Relaxed structures: SrIn2SbP

Films of SrIn2SbP with (11-20) faces were cut to different thicknesses. Each has the bulk's composition, and bare surfaces. Indices refer to the conventional cell of the ordered crystal (P63mc). The in-plane lattice was held at the bulk's, and all atoms relaxed.

The (11-20) surface of SrIn2SbP (P63mc), 4.4 Å film, relaxed in PBE (VASP):
20
Lattice="18.6177 0 0 0 7.597 0 0 0 15.1921" pbc="T T F"
Sb 7.414 1.44 6.083
Sb 16.723 6.157 6.083
Sr 0.039 3.534 6.672
Sr 9.348 4.063 6.672
P 1.877 1.237 6.767
P 11.186 6.36 6.767
In 12.564 0.83 7.234
In 3.255 6.767 7.234
In 15.342 0.694 7.31
In 6.033 6.903 7.31
In 6.033 3.105 7.882
In 15.342 4.492 7.882
In 3.255 2.969 7.958
In 12.564 4.628 7.958
P 11.186 2.561 8.425
P 1.877 5.036 8.425
Sr 9.348 0.264 8.52
Sr 0.039 7.333 8.52
Sb 16.723 2.358 9.109
Sb 7.414 5.239 9.109

The (11-20) surface of SrIn2SbP (P63mc), 6.6 Å film, relaxed in PBE (VASP):
30
Lattice="18.6177 0 0 0 7.597 0 0 0 17.3841" pbc="T T F"
Sb 7.295 1.522 6.183
Sb 16.604 6.075 6.183
Sr 0.358 3.76 6.55
Sr 9.667 3.837 6.55
P 1.846 1.283 6.595
P 11.155 6.314 6.595
In 15.349 0.837 6.883
In 6.04 6.76 6.883
In 12.545 0.762 7.012
In 3.236 6.835 7.012
Sr 9.322 0.082 8.692
In 5.933 2.243 8.692
In 3.02 2.391 8.692
P 11.369 2.53 8.692
Sb 16.583 2.741 8.692
Sb 7.275 4.856 8.692
P 2.06 5.067 8.692
In 12.329 5.206 8.692
In 15.242 5.354 8.692
Sr 0.013 7.515 8.692
In 12.545 0.762 10.372
In 3.236 6.835 10.372
In 15.349 0.837 10.501
In 6.04 6.76 10.501
P 1.846 1.283 10.79
Sr 0.358 3.76 10.834
Sr 9.667 3.837 10.834
P 11.155 6.314 10.79
Sb 7.295 1.522 11.201
Sb 16.604 6.075 11.201

The (11-20) surface of SrIn2SbP (P63mc), 8.8 Å film, relaxed in PBE (VASP):
40
Lattice="18.6177 0 0 0 7.597 0 0 0 19.5762" pbc="T T F"
Sb 7.359 1.539 6.053
Sb 16.668 6.058 6.053
P 1.906 1.32 6.715
Sr 0.272 3.714 6.669
Sr 9.581 3.883 6.669
P 11.215 6.277 6.715
In 15.348 0.714 6.901
In 6.039 6.883 6.901
In 12.557 0.768 7.187
In 3.248 6.829 7.187
In 5.967 2.483 8.431
In 15.276 5.114 8.431
Sr 9.351 0.107 8.55
Sr 0.042 7.49 8.55
In 3.133 2.552 8.649
In 12.442 5.045 8.649
P 11.335 2.528 8.698
Sb 16.553 2.536 8.704
P 2.026 5.069 8.698
Sb 7.244 5.061 8.704
In 12.442 1.246 10.927
P 2.026 1.271 10.879
Sb 7.244 1.262 10.872
P 11.335 6.326 10.879
Sb 16.553 6.335 10.872
In 3.133 6.351 10.927
Sr 0.042 3.691 11.026
Sr 9.351 3.906 11.026
In 15.276 1.316 11.146
In 5.967 6.281 11.146
In 3.248 3.031 12.389
In 12.557 4.566 12.389
In 6.039 3.084 12.676
In 15.348 4.513 12.676
Sr 9.581 0.084 12.907
P 11.215 2.479 12.861
P 1.906 5.118 12.861
Sr 0.272 7.513 12.907
Sb 16.668 2.259 13.524
Sb 7.359 5.338 13.524
